Orthorhombic HfSc5Au8 from first principles

This crystal was built from Sc3Cu4 (I4/mmm) by replacing Cu by Au, then replacing 16.7% of the Sc by Hf in an ordered pattern.

Method
The DFT code relaxed the cell in r2SCAN, with the DFT code's soft PAW datasets, plane waves to 500 eV, Gaussian smearing of 0.1 eV. A copy was also relaxed with the hybrid HSE06 and PBEsol.

Computing times, on virtual CPUs of a shared AMD EPYC server
Method | k-points | One run
r2SCAN | 7×7×7 | 89 s on 2 CPUs
PBEsol | 7×7×7 | 2.1 min on 1 CPU
r2SCAN+SOC | 7×7×7 | 86 s on 8 CPUs
HSE06 | 7×7×7 | 62 s on 16 CPUs
One run is the wall time to compute the 14-atom cell from scratch, at fixed geometry with those k-points, plus any analysis of its bands, orbitals and charges, which differs between methods.

HSE06 tends to make a metal's bands too wide and its moments too large, so a GGA is often nearer to measurement. The density of states is a broadened average over interpolated bands, and can be 20% or more from the value at the Fermi level itself. A review of the runs doubts the density of states, as the average over energy may be far from the value at the Fermi level itself, and can even change the other way.

Structure
The crystal is orthorhombic (Cmmm). Its primitive cell in fractional coordinates:
a, b, c = 5.06, 5.06, 10.879 Å; α, β, γ = 90°, 103.45°, 90°
Hf 0 0 0
Sc 0.5 0.5 0
Sc 0.7002 0 0.4003
Sc 0.1999 0.5 0.3999
Sc 0.8001 0.5 0.6001
Sc 0.2998 0 0.5997
Au 0.8577 0 0.7154
Au 0.3555 0.5 0.7111
Au 0.6444 0.5 0.2889
Au 0.1423 0 0.2846
Au 0.5666 0 0.1332
Au 0.0666 0.5 0.1332
Au 0.9334 0.5 0.8668
Au 0.4334 0 0.8668

Properties
Property | r2SCAN | HSE06 | PBEsol
Formation energy (eV/atom) | −0.722 | −0.698 | −0.691
Volume per atom (Å³) | 19.35 | 19.42 | 18.81
Density of states within 0.4 eV of E_F (states/eV per atom) | 0.68 | 0.52 | 0.73

It has no band gap in r2SCAN, and the states at the Fermi level are mainly Sc d. It has none in HSE06 either.

Stability
At 0 K, the machine-learned potential PET-OMAD-S finds no imaginary vibration in a supercell of 56 atoms. Its r2SCAN energy of mixing from Sc3Au4 and Hf3Au4 in the I4/mmm structure is +26 meV/atom.